Relaxed structures: Al3BN2As2

In Al3BN2As2, every As atom was replaced by P or Sb. Each began in the structure of Al3BN2As2, and the atoms and the lattice relaxed within its symmetry.

Al3BN2As2 (Cm), relaxed in SG4 (VASP):
{"group": "Cm", "cell": {"a": 12.383, "b": 3.394, "c": 5.887, "beta": 116.8}, "sites": [["Al", "2a", 0.0253, 0.5, 0.1189], ["Al", "2a", 0.2498, 0, 0.5473], ["Al", "2a", 0.4721, 0.5, 0.6856], ["As", "2a", 0.1894, 0, 0.9051], ["As", "2a", 0.4379, 0.5, 0.261], ["B", "2a", 0.2494, 0.5, 0.1354], ["N", "2a", 0.2046, 0.5, 0.3458], ["N", "2a", 0.4214, 0, 0.751]]}

Al3BN2As2 (Cm), relaxed in HSE03 (our DFT code):
{"group": "Cm", "cell": {"a": 12.44, "b": 3.41, "c": 5.889, "beta": 116.97}, "sites": [["Al", "2a", 0.0263, 0, 0.3138], ["Al", "2a", 0.2481, 0.5, 0.4514], ["Al", "2a", 0.4771, 0, 0.8762], ["As", "2a", 0.0632, 0, 0.7389], ["As", "2a", 0.3106, 0.5, 0.0976], ["B", "2a", 0.2517, 0, 0.8684], ["N", "2a", 0.0766, 0.5, 0.2468], ["N", "2a", 0.2964, 0, 0.6568]]}

Al3BN2As2 (Cm), relaxed in LDA (CP2K):
{"group": "Cm", "cell": {"a": 12.37, "b": 3.371, "c": 5.854, "beta": 117.17}, "sites": [["Al", "2a", 0.0253, 0, 0.3119], ["Al", "2a", 0.2487, 0.5, 0.452], ["Al", "2a", 0.4773, 0, 0.8759], ["As", "2a", 0.0634, 0, 0.7373], ["As", "2a", 0.3102, 0.5, 0.099], ["B", "2a", 0.2515, 0, 0.8692], ["N", "2a", 0.0768, 0.5, 0.246], ["N", "2a", 0.2968, 0, 0.6587]]}

Al3BN2P2 (Cm), relaxed in PBEsol (our DFT code):
{"group": "Cm", "cell": {"a": 12.189, "b": 3.323, "c": 5.781, "beta": 116.86}, "sites": [["Al", "2a", 0.0199, 0, 0.3164], ["Al", "2a", 0.2487, 0.5, 0.4466], ["Al", "2a", 0.4809, 0, 0.87], ["B", "2a", 0.2515, 0, 0.8763], ["N", "2a", 0.0741, 0.5, 0.2435], ["N", "2a", 0.2989, 0, 0.66], ["P", "2a", 0.0682, 0, 0.7418], ["P", "2a", 0.3077, 0.5, 0.0954]]}

Al3BN2P2 (Cm), relaxed in SG4 (VASP):
{"group": "Cm", "cell": {"a": 12.119, "b": 3.313, "c": 5.764, "beta": 116.65}, "sites": [["Al", "2a", 0.0201, 0.5, 0.1275], ["Al", "2a", 0.2504, 0, 0.5534], ["Al", "2a", 0.4793, 0.5, 0.6824], ["B", "2a", 0.249, 0.5, 0.1255], ["N", "2a", 0.2015, 0.5, 0.342], ["N", "2a", 0.4251, 0, 0.7549], ["P", "2a", 0.1922, 0, 0.907], ["P", "2a", 0.4323, 0.5, 0.2573]]}

Al3BN2P2 (Cm), relaxed in HSE03 (our DFT code):
{"group": "Cm", "cell": {"a": 12.213, "b": 3.322, "c": 5.78, "beta": 117.03}, "sites": [["Al", "2a", 0.0197, 0, 0.316], ["Al", "2a", 0.2476, 0.5, 0.4466], ["Al", "2a", 0.4815, 0, 0.8684], ["B", "2a", 0.252, 0, 0.8776], ["N", "2a", 0.0733, 0.5, 0.2422], ["N", "2a", 0.2993, 0, 0.6607], ["P", "2a", 0.0685, 0, 0.7411], ["P", "2a", 0.308, 0.5, 0.0974]]}

Al3BN2P2 (Cm), relaxed in HSE06 (our DFT code):
{"group": "Cm", "cell": {"a": 12.206, "b": 3.321, "c": 5.778, "beta": 117.02}, "sites": [["Al", "2a", 0.0198, 0, 0.316], ["Al", "2a", 0.2476, 0.5, 0.4465], ["Al", "2a", 0.4815, 0, 0.8683], ["B", "2a", 0.252, 0, 0.8777], ["N", "2a", 0.0733, 0.5, 0.2421], ["N", "2a", 0.2993, 0, 0.6606], ["P", "2a", 0.0685, 0, 0.7412], ["P", "2a", 0.3081, 0.5, 0.0975]]}

Al3BN2Sb2 (Cm), relaxed in PBEsol (our DFT code):
{"group": "Cm", "cell": {"a": 13.061, "b": 3.393, "c": 6.32, "beta": 114.92}, "sites": [["Al", "2a", 0.0337, 0, 0.7703], ["Al", "2a", 0.2447, 0.5, 0.0294], ["Al", "2a", 0.4633, 0, 0.0329], ["B", "2a", 0.254, 0, 0.6639], ["N", "2a", 0.0831, 0.5, 0.915], ["N", "2a", 0.2926, 0, 0.9313], ["Sb", "2a", 0.0654, 0, 0.3935], ["Sb", "2a", 0.3131, 0.5, 0.5136]]}

Al3BN2Sb2 (Cm), relaxed in HSE03 (our DFT code):
{"group": "Cm", "cell": {"a": 13.17, "b": 3.4, "c": 6.317, "beta": 116.11}, "sites": [["Al", "2a", 0.0335, 0, 0.7703], ["Al", "2a", 0.2445, 0.5, 0.0275], ["Al", "2a", 0.4643, 0, 0.0345], ["B", "2a", 0.2539, 0, 0.6601], ["N", "2a", 0.0827, 0.5, 0.9149], ["N", "2a", 0.2932, 0, 0.9318], ["Sb", "2a", 0.0643, 0, 0.3949], ["Sb", "2a", 0.3136, 0.5, 0.516]]}

Al3BN2Sb2 (Cm), relaxed in HSE06 (our DFT code):
{"group": "Cm", "cell": {"a": 13.17, "b": 3.4, "c": 6.309, "beta": 116.25}, "sites": [["Al", "2a", 0.0336, 0, 0.77], ["Al", "2a", 0.2446, 0.5, 0.0278], ["Al", "2a", 0.4643, 0, 0.0347], ["B", "2a", 0.2537, 0, 0.6593], ["N", "2a", 0.0826, 0.5, 0.915], ["N", "2a", 0.2934, 0, 0.9321], ["Sb", "2a", 0.0642, 0, 0.3947], ["Sb", "2a", 0.3137, 0.5, 0.5164]]}

Al3BN2Sb2 (Cm), relaxed in LDA (CP2K):
{"group": "Cm", "cell": {"a": 13.028, "b": 3.371, "c": 6.267, "beta": 115.55}, "sites": [["Al", "2a", 0.0324, 0, 0.7702], ["Al", "2a", 0.2447, 0.5, 0.0286], ["Al", "2a", 0.4647, 0, 0.0367], ["B", "2a", 0.254, 0, 0.6592], ["N", "2a", 0.0827, 0.5, 0.9158], ["N", "2a", 0.2934, 0, 0.9303], ["Sb", "2a", 0.0646, 0, 0.3964], ["Sb", "2a", 0.3136, 0.5, 0.5128]]}

Al3BN2P2 (Cm), held on the lattice of Al3BN2As2, relaxed in r2SCAN (our DFT code):
{"group": "Cm", "cell": {"a": 12.475, "b": 3.412, "c": 5.893, "beta": 117.06}, "sites": [["Al", "2a", 0.0183, 0, 0.3147], ["Al", "2a", 0.2455, 0.5, 0.4462], ["Al", "2a", 0.4842, 0, 0.867], ["B", "2a", 0.253, 0, 0.8783], ["N", "2a", 0.0718, 0.5, 0.2414], ["N", "2a", 0.2999, 0, 0.6631], ["P", "2a", 0.0691, 0, 0.7403], ["P", "2a", 0.3083, 0.5, 0.099]]}

Al3BN2P2 (Cm), held on the lattice of Al3BN2As2, relaxed in PBEsol (our DFT code):
{"group": "Cm", "cell": {"a": 12.437, "b": 3.404, "c": 5.895, "beta": 116.95}, "sites": [["Al", "2a", 0.0186, 0, 0.3148], ["Al", "2a", 0.2466, 0.5, 0.4471], ["Al", "2a", 0.4834, 0, 0.8688], ["B", "2a", 0.2526, 0, 0.8767], ["N", "2a", 0.0726, 0.5, 0.2426], ["N", "2a", 0.2993, 0, 0.6634], ["P", "2a", 0.0692, 0, 0.741], ["P", "2a", 0.3076, 0.5, 0.0955]]}

Al3BN2P2 (Cm), held on the lattice of Al3BN2As2, relaxed in SG4 (VASP):
{"group": "Cm", "cell": {"a": 12.387, "b": 3.393, "c": 5.887, "beta": 116.8}, "sites": [["Al", "2a", 0.0191, 0, 0.3152], ["Al", "2a", 0.2472, 0.5, 0.4477], ["Al", "2a", 0.4828, 0, 0.8705], ["B", "2a", 0.2523, 0, 0.8756], ["N", "2a", 0.0732, 0.5, 0.2437], ["N", "2a", 0.2991, 0, 0.6624], ["P", "2a", 0.0689, 0, 0.7412], ["P", "2a", 0.3075, 0.5, 0.0938]]}

Al3BN2P2 (Cm), held on the lattice of Al3BN2As2, relaxed in HSE03 (our DFT code):
{"group": "Cm", "cell": {"a": 12.439, "b": 3.411, "c": 5.888, "beta": 117.01}, "sites": [["Al", "2a", 0.0187, 0, 0.3148], ["Al", "2a", 0.2458, 0.5, 0.4468], ["Al", "2a", 0.4839, 0, 0.868], ["B", "2a", 0.2529, 0, 0.8774], ["N", "2a", 0.072, 0.5, 0.2419], ["N", "2a", 0.2995, 0, 0.6632], ["P", "2a", 0.0692, 0, 0.7408], ["P", "2a", 0.308, 0.5, 0.0969]]}

Al3BN2P2 (Cm), held on the lattice of Al3BN2As2, relaxed in HSE06 (our DFT code):
{"group": "Cm", "cell": {"a": 12.429, "b": 3.409, "c": 5.884, "beta": 116.99}, "sites": [["Al", "2a", 0.0187, 0, 0.3149], ["Al", "2a", 0.2458, 0.5, 0.4468], ["Al", "2a", 0.4838, 0, 0.868], ["B", "2a", 0.2529, 0, 0.8775], ["N", "2a", 0.072, 0.5, 0.2419], ["N", "2a", 0.2996, 0, 0.6631], ["P", "2a", 0.0692, 0, 0.7409], ["P", "2a", 0.308, 0.5, 0.097]]}
